Computed properties of CaCu4Sn (F-43m)

CaCu4Sn was derived from CaCu4In (F-43m) by replacing In by Sn.

Structure relaxed by r2SCAN in our DFT code. Relaxed separately: PBEsol (our DFT code), the machine-learned potential MACE-MPA-0 and the hybrid HSE06 (our DFT code).

Computing times, on virtual CPUs of a shared AMD EPYC server
Method | k-points | One run
r2SCAN (our DFT code) | 9×9×9 | 37 s on 1 CPU
PBEsol (our DFT code) | 9×9×9 | 32 s on 1 CPU
rSCAN (GPAW) | 9×9×9 | not given
mBEEF (VASP) | 9×9×9 | not given
HSE06 (our DFT code) | 9×9×9 | 42 s on 8 CPUs
MACE-MPA-0 | n/a | under 1 s on 1 CPU
One run is the wall time to compute the 6-atom cell from scratch, at fixed geometry with those k-points, plus any analysis of its bands, orbitals and charges, which differs between methods.

The crystal is cubic (F-43m). Its primitive cell in fractional coordinates:
a, b, c = 5.082, 5.082, 5.082 Å; α, β, γ = 60°, 60°, 60°
Ca 0 0 0
Cu 0.375 0.8751 0.375
Cu 0.375 0.375 0.8751
Cu 0.375 0.375 0.375
Cu 0.8751 0.375 0.375
Sn 0.75 0.75 0.75

At 0 K, r2SCAN finds no imaginary vibration at the zone centre.

Formation energy (eV/atom): r2SCAN gives −0.205, PBEsol gives −0.228, MACE-MPA-0 gives −0.201, HSE06 gives −0.245
Volume per atom (Å³): r2SCAN gives 15.47, PBEsol gives 15.16, MACE-MPA-0 gives 15.96, HSE06 gives 15.99
Bulk modulus (GPa): PBEsol gives 103, MACE-MPA-0 gives 79, HSE06 gives 85
Shear modulus (GPa): PBEsol gives 53, MACE-MPA-0 gives 30, HSE06 gives 49
Debye temperature from elasticity (K): PBEsol gives 355, MACE-MPA-0 gives 271, HSE06 gives 343
Highest TO phonon at Γ (cm⁻¹): r2SCAN gives 255, PBEsol gives 266, MACE-MPA-0 gives 232, HSE06 gives 244

It has no band gap in r2SCAN.